Relaxed structures: Sr2TiBiO6

In Sr2TiBiO6, every O atom was replaced by S or Se. Each began in the structure of Sr2TiBiO6, and the atoms and the lattice relaxed within its symmetry.

Sr2TiBiO6 (R-3), unstable to distortion according to a learned potential, relaxed in PBEsol (VASP):
{"group": "R-3", "cell": {"a": 5.827, "c": 13.898}, "sites": [["Bi", "3a", 0, 0, 0], ["O", "18f", 0.0251, 0.4394, 0.2472], ["Sr", "6c", 0, 0, 0.2547], ["Ti", "3b", 0, 0, 0.5]]}

Sr2TiBiS6 (R-3), unstable to distortion according to a learned potential, relaxed in PBEsol (VASP):
{"group": "R-3", "cell": {"a": 7.154, "c": 16.143}, "sites": [["Bi", "3a", 0, 0, 0], ["S", "18f", 0.029, 0.4189, 0.249], ["Sr", "6c", 0, 0, 0.2699], ["Ti", "3b", 0, 0, 0.5]]}

Sr2TiBiSe6 (R-3), unstable to distortion according to a learned potential, relaxed in PBEsol (VASP):
{"group": "R-3", "cell": {"a": 7.576, "c": 16.457}, "sites": [["Bi", "3a", 0, 0, 0], ["Se", "18f", 0.0309, 0.4131, 0.25], ["Sr", "6c", 0, 0, 0.2697], ["Ti", "3b", 0, 0, 0.5]]}
